B4N3P (Amm2)

The starting structure is that of BN (F-43m), with 1/4 of the N replaced by P in one ordered arrangement.

PBEsol: plane-wave DFT (VASP), gave the structure
HSE06: hybrid DFT (VASP), at the PBEsol geometry
PET-OMat-S: machine-learned potential, relaxed for itself
r2SCAN: meta-GGA DFT (VASP), relaxed for itself

Computing times, on virtual CPUs of a shared server
Method | k-points | One run
PBEsol (VASP) | 9×6×6 | 36 s on 1 CPU
r2SCAN (VASP) | 9×6×6 | 80 s on 1 CPU
HSE06 (VASP) | 5×3×3 | 4 min on 1 CPU
PET-OMat-S | n/a | under 1 s on 1 CPU
One run is the wall time to compute the 8-atom cell from scratch, at fixed geometry with those k-points, plus any analysis of its bands, orbitals and charges, which differs between methods.

The formation energy's elemental references include orthorhombic P.

Property | Method and value
Band gap (eV) | PBEsol gives 0.25, HSE06 gives 1.32, r2SCAN gives 0.77
Formation energy (eV/atom) | PBEsol gives −0.659, PET-OMat-S gives −0.584
Volume per atom (Å³) | PBEsol gives 7.29, PET-OMat-S gives 7.38, r2SCAN gives 7.35
Bulk modulus (GPa) | PET-OMat-S gives 265
Highest TO phonon at Γ (cm⁻¹) | PBEsol gives 1095, PET-OMat-S gives 1067, r2SCAN gives 1123

The PBEsol gap is so narrow that the bands may be crossed or inverted.

At 0 K, PBEsol finds no imaginary vibration at the zone centre.

The crystal is orthorhombic (Amm2). Its primitive cell in fractional coordinates:
a, b, c = 2.721, 4.766, 4.766 Å; α, β, γ = 70.63°, 90°, 90°
B 0 0.4892 0.0318
B 0 0.0318 0.4892
B 0.5 0.0032 0.0032
B 0.5 0.4747 0.4747
N 0 0.1279 0.1279
N 0.5 0.6196 0.1286
N 0.5 0.1286 0.6196
P 0 0.625 0.625